Relaxed structures: Ru3PtO8

The amount of N in Ru3PtO8 was varied, by putting it in place of one O atom (site 2 of 3) in cells of 48, 24 and 12 atoms. In each cell the atoms and the lattice relaxed.

Ru3PtO8 (Cmmm), relaxed in TPSS (VASP):
{"group": "Cmmm", "cell": {"a": 6.376, "b": 6.409, "c": 6.289}, "sites": [["O", "4i", 0, 0.1946, 0], ["O", "4j", 0, 0.1872, 0.5], ["O", "8o", 0.1961, 0.5, 0.2451], ["Pt", "2c", 0, 0.5, 0.5], ["Ru", "2b", 0, 0.5, 0], ["Ru", "4k", 0, 0, 0.2487]]}

N substituting for O (site 2 of 3) in Ru3PtO8 (Cmmm), 3.12% N, relaxed in PBEsol (VASP):
48
Lattice="0 6.3339 -6.2226 0 6.3307 6.2194 6.3574 -0.0016 6.221" pbc="T T T"
Ru 0.001 6.332 -4.674
Pt 0.001 3.167 -3.112
O 1.186 6.338 -3.106
O 0.002 1.926 -1.521
O 3.179 5.092 -1.524
N 3.179 7.568 -1.491
O 0.002 10.74 -1.524
Ru 0 3.168 -0.001
O 1.939 3.171 0
O 1.226 6.335 -0.002
O 5.132 6.335 -0.002
Ru 3.179 6.365 -0.032
Ru 0 9.5 -0.002
O 1.932 9.489 0
O 0.003 1.925 1.521
Ru 3.179 3.17 1.549
O 3.179 5.082 1.539
Ru -0.001 6.33 1.547
O 3.179 7.581 1.508
Ru 3.179 9.507 1.533
O 0.003 10.74 1.52
Pt 3.179 0.03 3.136
Pt -0.001 3.166 3.109
O 1.99 3.157 3.104
O 4.368 3.157 3.104
O 1.191 6.333 3.109
Pt 3.179 6.33 3.11
O 5.166 6.333 3.109
O 1.992 9.504 3.101
O 4.365 9.504 3.101
Ru 3.179 3.067 4.67
O 6.356 4.406 4.698
O 3.179 5.1 4.699
Ru 0.009 6.331 4.675
Ru 6.349 6.331 4.675
O 3.179 7.58 4.698
O 6.356 8.257 4.698
Ru 3.179 9.497 4.669
O 4.426 3.155 6.223
O 1.243 6.333 6.222
Ru 3.179 6.333 6.217
O 5.114 6.333 6.222
O 4.418 9.501 6.219
O 6.354 4.406 7.743
O 3.179 5.082 7.714
O 3.179 7.578 7.742
O 6.354 8.256 7.74
O 5.172 6.335 9.336

N substituting for O (site 2 of 3) in Ru3PtO8 (Cmmm), 6.25% N, relaxed in PBEsol (VASP):
24
Lattice="0 6.3363 -0.0051 -6.3623 0 0 3.1811 -3.1732 6.219" pbc="T T T"
O -5.118 -0.003 0.009
Ru -3.181 0.005 0.006
O -1.245 -0.003 0.009
Ru 0 0.005 1.549
O -3.181 1.249 1.527
O 0 1.921 1.539
Ru -3.181 3.172 1.535
O 0 4.416 1.502
O -3.181 5.081 1.487
Pt -3.181 0.023 3.139
O -1.189 0 3.114
O 1.189 0 3.114
O -4.371 3.166 3.094
O -1.991 3.166 3.094
Pt 0 3.17 3.102
O 0 -1.924 4.698
O -3.181 -1.243 4.697
Ru 0 -0.002 4.672
N -3.181 1.238 4.729
O 0 1.929 4.695
Ru -3.181 3.067 4.664
Ru -3.181 0.026 6.178
O -1.234 -0.004 6.212
O 1.234 -0.004 6.212

N substituting for O (site 2 of 3) in Ru3PtO8 (Cmmm), 12.5% N, relaxed in PBEsol (VASP):
12
Lattice="3.1845 -3.1758 0.0044 3.1845 3.1758 -0.0044 0 -0.0087 6.2027" pbc="T T T"
O 1.24 -0.001 0.004
O 5.129 -0.001 0.004
Ru 3.184 -3.165 1.544
O 3.184 -1.264 1.512
O 3.184 1.262 1.508
O 1.191 -0.002 3.097
Pt 3.184 0.025 3.125
O 5.178 -0.002 3.097
O 3.184 -1.237 4.686
N 3.184 1.237 4.709
Ru 3.184 3.067 4.655
Ru 3.184 0.032 6.173

N substituting for O (site 2 of 3) in Ru3PtO8 (Cmmm), 12.5% N, relaxed in TPSS (VASP):
12
Lattice="3.2112 -3.2004 0.0043 3.2112 3.2004 -0.0043 0 -0.0085 6.2656" pbc="T T T"
O 1.25 -0.001 0.004
O 5.173 -0.001 0.004
O 3.211 -1.276 1.528
O 3.211 1.273 1.525
Ru 3.211 -3.189 1.561
O 1.204 -0.001 3.128
O 5.218 -0.001 3.128
Pt 3.211 0.025 3.157
O 3.211 -1.247 4.732
Ru 3.211 3.092 4.699
N 3.211 1.251 4.757
Ru 3.211 0.029 6.237
